Relaxed structures: CoNi2Cu2

In CoNi2Cu2, every Co atom was replaced by Mn, Ru, Rh or Ir. Each began in the structure of CoNi2Cu2, and the atoms and the lattice relaxed within its symmetry.

RhNi2Cu2 (I4/mmm), held on the lattice of CoNi2Cu2, spin-polarized, relaxed in PBEsol (Quantum ESPRESSO):
{"group": "I4/mmm", "cell": {"a": 2.45, "c": 17.893}, "sites": [["Cu", "4e", 0, 0, 0.3923], ["Ni", "4e", 0, 0, 0.2046], ["Rh", "2a", 0, 0, 0]]}
